Trigonal PbFe2SnO6 from first principles

The starting structure is that of BiFeO3 (R3c), with Bi replaced by equal parts of Pb and Sn in one ordered arrangement.

The geometry is from PBE (VASP, 520 eV cutoff) under symmetry constraints. Values from the machine-learned potential PET-OMat-S follow a separate relaxation.

Computing times, on virtual CPUs of a shared server
Method | k-points | One run
PBE (VASP) | 6×6×6 | 4.9 min on 2 CPUs
PET-OMat-S | n/a | under 1 s on 1 CPU
One run is the wall time to compute the 10-atom cell from scratch, at fixed geometry with those k-points, plus any analysis of its bands, orbitals and charges, which differs between methods.

Spin-orbit coupling is left out of the properties listed below, though the crystal holds Pb. Bulk PbFe2SnO6 was computed with one antiparallel order, which can lower its symmetry. At its relaxed geometry under PBE, the parallel order ends about 345 meV per magnetic atom higher, and no other order was tried.

Method | Band gap (eV) | Formation energy (eV/atom) | Volume per atom (Å³) | Bulk modulus (GPa)
PBE | 0.45 | −1.268 | 12.39 | 116
PET-OMat-S | n/a | n/a | 12.56 | 129

In PBE the gap is indirect; the valence edge is mainly O p and Fe d; the conduction edge is mainly Fe d.

At 0 K, PBE finds no imaginary vibration at the zone centre.

The crystal is trigonal (R3). Its primitive cell in JSON:
{"lattice_angstrom": [[-1.5762, 2.7301, -4.7995], [3.1524, 0.0, -4.7995], [-1.5762, -2.7301, -4.7995]], "species": ["O", "O", "O", "O", "O", "O", "Fe", "Fe", "Sn", "Pb"], "fractional": [[0.099, 0.8113, 0.4556], [0.8113, 0.4556, 0.099], [0.4556, 0.099, 0.8113], [0.5202, 0.9314, 0.3949], [0.9314, 0.3949, 0.5202], [0.3949, 0.5202, 0.9314], [0.2182, 0.2182, 0.2182], [0.7242, 0.7242, 0.7242], [0.5118, 0.5118, 0.5118], [0.9873, 0.9873, 0.9873]]}